WIr2Cu (I4/mmm)

WIr2Cu was modelled from WRh2Cu (I4/mmm) by replacing Rh by Ir.

Method
We optimised the atoms and lattice with plane-wave r2SCAN, keeping the symmetry. For comparison we relaxed it with PBEsol.

Computing times, on virtual CPUs of a shared Intel Xeon server
Method | k-points | One run
r2SCAN | 14×14×14 | 1.8 min on 1 CPU
PBEsol | 14×14×14 | 78 s on 1 CPU
r2SCAN+SOC | 14×14×14 | 2.2 min on 2 CPUs
HSE06 | 11×11×11 | 55 s on 8 CPUs
HSEsol | 11×11×11 | 65 s on 8 CPUs
One run is the wall time to compute the 4-atom cell from scratch, at fixed geometry with those k-points, plus any analysis of its bands, orbitals and charges, which differs between methods.

The plasma energy is the unscreened one, from the bands' slopes on the Fermi surface, which was sampled on a fine grid of its own, and not on the k-mesh. It is not the plasmon's energy, which is shifted by transitions between bands. Among metals that have been measured, Drude fits to optical data mostly come within 10% of such values for simple and noble metals. They are up to about 40% lower for transition metals and their compounds, and lower still for strongly correlated ones. The mean over directions is a root mean square. Spin-orbit coupling can matter with Ir and W: in tests on metals with 5d elements, it lowered the plasma energy by 5% typically and 17% at most. The resistivity is only the part that phonons cause in a perfect, ordered crystal, by the Boltzmann equation with harmonic phonons and no thermal expansion. In tests, half of 74 compounds measured 1.1 to 2 times r2SCAN's value, or 1.2 to 2.1 times PBEsol's, in part from their defects. A quarter measured more, carbides often several times as much, and a few about a third less than was computed. Spin-orbit coupling is left out, and can matter with Ir or W: in tests with Ta, W, Re, Ir and Pt, leaving it out put the resistivity 4 to 36% low. The mean over directions is the inverse of the mean conductivity, and is near a polycrystal's value.

Structure
data_WIr2Cu
_symmetry_space_group_name_H-M 'I4/mmm'
_symmetry_Int_Tables_number 139
_cell_length_a 3.913
_cell_length_b 3.913
_cell_length_c 7.298
_cell_angle_alpha 90
_cell_angle_beta 90
_cell_angle_gamma 90
loop_
_atom_site_label
_atom_site_fract_x
_atom_site_fract_y
_atom_site_fract_z
Cu1 0 0 0.5
Ir1 0 0.5 0.25
W1 0 0 0

Stability
At 0 K, r2SCAN finds no imaginary vibration in a supercell of 500 atoms.

Properties
Method | Formation energy (eV/atom) | Volume per atom (Å³) | Resistivity from phonons at 300 K (mean over directions), in μΩ cm | Drude plasma energy (mean over directions), in eV
r2SCAN | −0.188 | 13.97 | 9.59 | 5.73
PBEsol | −0.159 | 13.81 | 10.21 | 5.62

It has no band gap in r2SCAN, and the states at the Fermi level are mainly Ir d and W d. It has none in HSE06 or HSEsol either.